Relaxed structures: SrCu2O3

Films of SrCu2O3 with (100) faces were cut to different thicknesses. Each has the bulk's composition, and bare surfaces. Indices refer to the conventional cell of the ordered crystal (Cmmm). The in-plane lattice was held at the bulk's, and all atoms relaxed.

The (100) surface of SrCu2O3 (Cmmm), 3.9 Å film, relaxed in PBEsol (VASP):
12
Lattice="3.4984 0 0 0 11.4622 0 0 0 14.9578" pbc="T T F"
O 0 3.688 6.344
O 0 7.774 6.344
Sr 1.749 5.731 6.452
Cu 0 1.889 6.677
Cu 0 9.573 6.677
O 0 0 6.862
O 0 5.731 8.096
Cu 0 3.842 8.281
Cu 0 7.62 8.281
Sr 1.749 0 8.505
O 0 2.043 8.614
O 0 9.419 8.614

The (100) surface of SrCu2O3 (Cmmm), 5.9 Å film, relaxed in PBEsol (VASP):
18
Lattice="3.4984 0 0 0 11.4622 0 0 0 16.9155" pbc="T T F"
O 0 0 6.435
Cu 0 1.853 6.529
Cu 0 9.609 6.529
O 0 3.752 6.561
Sr 1.749 5.731 6.585
O 0 7.71 6.561
Sr 1.749 0 8.458
O 0 1.864 8.458
Cu 0 3.789 8.458
O 0 5.731 8.458
Cu 0 7.673 8.458
O 0 9.598 8.458
Sr 1.749 5.731 10.33
Cu 0 1.853 10.387
O 0 3.752 10.355
O 0 7.71 10.355
Cu 0 9.609 10.387
O 0 0 10.481

The (100) surface of SrCu2O3 (Cmmm), 7.8 Å film, relaxed in PBEsol (VASP):
24
Lattice="3.4984 0 0 0 11.4622 0 0 0 18.8733" pbc="T T F"
Cu 0 1.854 6.432
Cu 0 9.608 6.432
O 0 0 6.52
O 0 3.714 6.522
Sr 1.749 5.731 6.537
O 0 7.748 6.522
Sr 1.749 0 8.345
O 0 5.731 8.317
Cu 0 3.808 8.398
Cu 0 7.654 8.398
O 0 1.933 8.611
O 0 9.529 8.611
O 0 3.798 10.263
O 0 7.665 10.263
Cu 0 1.923 10.476
Sr 1.749 5.731 10.529
Cu 0 9.539 10.476
O 0 0 10.556
Sr 1.749 0 12.337
O 0 2.017 12.351
Cu 0 3.877 12.441
O 0 5.731 12.353
Cu 0 7.585 12.441
O 0 9.445 12.351
